Relaxed structures: PtPdZn2

Biaxial strain was applied to PtPdZn2 in the (001) plane. Positive strain is tensile. Indices refer to the conventional cell of the ordered crystal (Pmmm). On the tetragonal axes of the simpler crystal in which Pd and Pt aren't told apart, (001) is of the type {100}. The atoms and the rest of the lattice relaxed, so that the only stress is the imposed one.

PtPdZn2 (Pmmm), -2% biaxial strain in the (001) plane, relaxed in PBEsol (VASP):
{"group": "Pmmm", "cell": {"a": 2.788, "b": 3.352, "c": 5.81}, "sites": [["Pd", "1c", 0, 0, 0.5], ["Pt", "1a", 0, 0, 0], ["Zn", "2t", 0.5, 0.5, 0.2508]]}

PtPdZn2 (Pmmm), -1% biaxial strain in the (001) plane, relaxed in PBEsol (VASP):
{"group": "Pmmm", "cell": {"a": 2.817, "b": 3.386, "c": 5.749}, "sites": [["Pd", "1c", 0, 0, 0.5], ["Pt", "1a", 0, 0, 0], ["Zn", "2t", 0.5, 0.5, 0.2506]]}

PtPdZn2 (Pmmm), +1% biaxial strain in the (001) plane, relaxed in PBEsol (VASP):
{"group": "Pmmm", "cell": {"a": 2.874, "b": 3.454, "c": 5.649}, "sites": [["Pd", "1c", 0, 0, 0.5], ["Pt", "1a", 0, 0, 0], ["Zn", "2t", 0.5, 0.5, 0.2502]]}

PtPdZn2 (Pmmm), +2% biaxial strain in the (001) plane, relaxed in PBEsol (VASP):
{"group": "Pmmm", "cell": {"a": 2.902, "b": 3.488, "c": 5.607}, "sites": [["Pd", "1c", 0, 0, 0.5], ["Pt", "1a", 0, 0, 0], ["Zn", "2t", 0.5, 0.5, 0.25]]}

PtPdZn2 (Pmmm), +2% biaxial strain in the (001) plane, other dimensions held, relaxed in PBEsol (VASP):
{"group": "Pmmm", "cell": {"a": 2.902, "b": 3.488, "c": 5.696}, "sites": [["Pd", "1c", 0, 0, 0.5], ["Pt", "1a", 0, 0, 0], ["Zn", "2t", 0.5, 0.5, 0.2495]]}
